Relaxed structures: In2Ga2S3Te3

In a sheet of In2Ga2S3Te3, one S atom in 6 (site 1 of 3) was replaced by P or Se. All runs used one cell of 20 atoms, in which the atoms and the in-plane lattice relaxed.

A sheet of In2Ga2S3Te3, relaxed in r2SCAN:
20
Lattice="6.6631 3.9412 0 -6.6631 3.9412 0 0 0 20.7193" pbc="T T F"
S -2.8 3.941 6.327
S 3.863 3.941 6.327
S 0.667 1.971 7.164
S 0.667 5.912 7.164
In -1.752 1.971 7.463
In -1.752 5.912 7.463
In -4.641 3.941 8.175
In 2.022 3.941 8.175
Te -3.258 1.971 9.845
Te -3.258 5.912 9.845
Te -0.011 3.941 11.141
Te 6.652 3.941 11.141
Ga 1.186 1.971 12.724
Ga 1.186 5.912 12.724
Ga -1.485 3.941 13.333
Ga 5.178 3.941 13.333
Te -3.988 3.941 13.951
Te 2.675 3.941 13.951
S -0.574 1.971 14.338
S -0.574 5.912 14.338

A sheet of In2Ga2S3Te3, relaxed in PBEsol:
20
Lattice="6.5754 3.9256 0 -6.5754 3.9256 0 0 0 20.7193" pbc="T T F"
S -2.708 3.926 6.58
S 3.867 3.926 6.58
S 0.76 1.963 7.323
S 0.76 5.888 7.323
In -1.645 1.963 7.699
In -1.645 5.888 7.699
In -4.543 3.926 8.426
In 2.032 3.926 8.426
Te -3.127 1.963 10.099
Te -3.127 5.888 10.099
Te -0.131 3.926 10.9
Te 6.444 3.926 10.9
Ga 1.132 1.963 12.437
Ga 1.132 5.888 12.437
Ga -1.54 3.926 13.146
Ga 5.036 3.926 13.146
Te -4.041 3.926 13.745
Te 2.534 3.926 13.745
S -0.596 1.963 14.106
S -0.596 5.888 14.106

P substituting for S (site 1 of 3) in a sheet of In2Ga2S3Te3, 1 in 6, relaxed in r2SCAN:
20
Lattice="6.7669 3.8554 0 -6.7669 3.8554 0 0 0 20.7193" pbc="T T F"
S -2.932 3.853 6.339
S 3.835 3.858 6.339
S 0.61 1.928 7.14
S 0.607 5.783 7.145
In -1.822 1.928 7.473
In -1.823 5.783 7.457
In -4.813 3.857 8.198
In 1.953 3.854 8.198
Te -3.312 1.928 9.858
Te -3.29 5.783 9.86
Te 0.035 3.838 11.056
Te -6.732 3.873 11.056
Ga 1.238 1.928 12.722
Ga 1.164 5.783 12.803
Ga 5.353 3.765 13.393
Ga -1.414 3.946 13.393
Te -3.973 3.836 13.86
Te 2.794 3.874 13.86
S -0.54 1.928 14.286
P -0.472 5.783 14.49

P substituting for S (site 1 of 3) in a sheet of In2Ga2S3Te3, 1 in 6, relaxed in PBEsol:
20
Lattice="6.6878 3.8192 0 -6.6878 3.8192 0 0 0 20.7193" pbc="T T F"
S -2.89 3.817 6.519
S 3.798 3.822 6.519
S 0.652 1.91 7.213
S 0.645 5.729 7.225
In -1.762 5.729 7.632
In -1.76 1.91 7.65
In -4.762 3.823 8.364
In 1.925 3.815 8.364
Te -3.248 1.91 10.037
Te -3.186 5.729 10.056
Te -0.05 0.059 10.892
Te -0.05 3.76 10.892
Ga 1.105 5.729 12.518
Ga 1.245 1.91 12.552
Ga 5.262 3.74 13.281
Ga -1.426 3.898 13.281
Te -3.973 3.754 13.726
Te 2.715 3.884 13.726
S -0.508 1.91 14.16
P -0.42 5.729 14.32

Se substituting for S (site 1 of 3) in a sheet of In2Ga2S3Te3, 1 in 6, relaxed in r2SCAN:
20
Lattice="6.6946 3.9534 0 -6.6946 3.9534 0 0 0 20.7193" pbc="T T F"
S -2.812 3.953 6.335
S 3.882 3.954 6.335
S 0.66 1.977 7.18
S 0.661 5.93 7.179
In -1.764 1.977 7.467
In -1.763 5.93 7.466
In -4.665 3.954 8.175
In 2.03 3.953 8.175
Te -3.286 1.977 9.842
Te -3.281 5.93 9.84
Te -0.027 3.955 11.131
Te 6.668 3.952 11.131
Ga 1.192 1.977 12.692
Ga 1.21 5.93 12.694
Ga -1.489 3.923 13.33
Ga 5.205 3.983 13.33
Te -4.001 3.945 13.901
Te 2.693 3.962 13.901
S -0.563 1.977 14.328
Se -0.55 5.93 14.492

Se substituting for S (site 1 of 3) in a sheet of In2Ga2S3Te3, 1 in 6, relaxed in PBEsol:
20
Lattice="6.6034 3.9395 0 -6.6034 3.9395 0 0 0 20.7193" pbc="T T F"
S -2.717 3.939 6.588
S 3.887 3.94 6.588
S 0.757 1.97 7.339
S 0.758 5.909 7.339
In -1.654 1.97 7.701
In -1.652 5.909 7.701
In -4.561 3.941 8.427
In 2.043 3.938 8.427
Te -3.153 1.97 10.097
Te -3.144 5.909 10.097
Te -0.152 3.936 10.889
Te 6.452 3.943 10.889
Ga 1.137 1.97 12.411
Ga 1.147 5.909 12.391
Ga -1.546 3.907 13.145
Ga 5.058 3.972 13.145
Te -4.056 3.925 13.695
Te 2.547 3.954 13.695
S -0.585 1.97 14.102
Se -0.567 5.909 14.256
